Relaxed structures: Sn2GeSi7

In Sn2GeSi7, every Sn atom was replaced by C or Pb. Each began in the structure of Sn2GeSi7, and the atoms and the lattice relaxed within its symmetry.

Sn2GeSi7 (R3m), relaxed in r2SCAN:
{"group": "R3m", "cell": {"a": 4.022, "c": 49.48}, "sites": [["Ge", "3a", 0, 0, 0.75], ["Si", "3a", 0, 0, 0.0988], ["Si", "3a", 0, 0, 0.2957], ["Si", "3a", 0, 0, 0.5046], ["Si", "3a", 0, 0, 0.552], ["Si", "3a", 0, 0, 0.7015], ["Si", "3a", 0, 0, 0.9], ["Si", "3a", 0, 0, 0.9478], ["Sn", "3a", 0, 0, 0.1513], ["Sn", "3a", 0, 0, 0.3483]]}

C2GeSi7 (R3m), relaxed in r2SCAN:
{"group": "R3m", "cell": {"a": 3.543, "c": 44.583}, "sites": [["C", "3a", 0, 0, 0.1479], ["C", "3a", 0, 0, 0.3505], ["Ge", "3a", 0, 0, 0.7492], ["Si", "3a", 0, 0, 0.1052], ["Si", "3a", 0, 0, 0.3076], ["Si", "3a", 0, 0, 0.4938], ["Si", "3a", 0, 0, 0.5463], ["Si", "3a", 0, 0, 0.6961], ["Si", "3a", 0, 0, 0.9006], ["Si", "3a", 0, 0, 0.9529]]}

C2GeSi7 (R3m), relaxed in PBEsol:
{"group": "R3m", "cell": {"a": 3.499, "c": 44.914}, "sites": [["C", "3a", 0, 0, 0.6492], ["C", "3a", 0, 0, 0.8519], ["Ge", "3a", 0, 0, 0.2514], ["Si", "3a", 0, 0, 0.0474], ["Si", "3a", 0, 0, 0.0991], ["Si", "3a", 0, 0, 0.3042], ["Si", "3a", 0, 0, 0.4543], ["Si", "3a", 0, 0, 0.5065], ["Si", "3a", 0, 0, 0.6917], ["Si", "3a", 0, 0, 0.8942]]}

Pb2GeSi7 (R3m), relaxed in PBEsol:
{"group": "R3m", "cell": {"a": 4.044, "c": 50.051}, "sites": [["Ge", "3a", 0, 0, 0.25], ["Pb", "3a", 0, 0, 0.6528], ["Pb", "3a", 0, 0, 0.8486], ["Si", "3a", 0, 0, 0.0528], ["Si", "3a", 0, 0, 0.0999], ["Si", "3a", 0, 0, 0.2977], ["Si", "3a", 0, 0, 0.4469], ["Si", "3a", 0, 0, 0.4936], ["Si", "3a", 0, 0, 0.706], ["Si", "3a", 0, 0, 0.9016]]}

Pb2GeSi7 (R3m), held on the lattice of Sn2GeSi7, relaxed in r2SCAN:
{"group": "R3m", "cell": {"a": 4.022, "c": 49.475}, "sites": [["Ge", "3a", 0, 0, 0.7501], ["Pb", "3a", 0, 0, 0.1513], ["Pb", "3a", 0, 0, 0.3475], ["Si", "3a", 0, 0, 0.0983], ["Si", "3a", 0, 0, 0.2944], ["Si", "3a", 0, 0, 0.506], ["Si", "3a", 0, 0, 0.5528], ["Si", "3a", 0, 0, 0.7022], ["Si", "3a", 0, 0, 0.9], ["Si", "3a", 0, 0, 0.9474]]}

Pb2GeSi7 (R3m), held on the lattice of Sn2GeSi7, relaxed in PBEsol:
{"group": "R3m", "cell": {"a": 4.01, "c": 49.348}, "sites": [["Ge", "3a", 0, 0, 0.2499], ["Pb", "3a", 0, 0, 0.6531], ["Pb", "3a", 0, 0, 0.8486], ["Si", "3a", 0, 0, 0.0526], ["Si", "3a", 0, 0, 0.0999], ["Si", "3a", 0, 0, 0.2978], ["Si", "3a", 0, 0, 0.4466], ["Si", "3a", 0, 0, 0.4935], ["Si", "3a", 0, 0, 0.7063], ["Si", "3a", 0, 0, 0.9016]]}
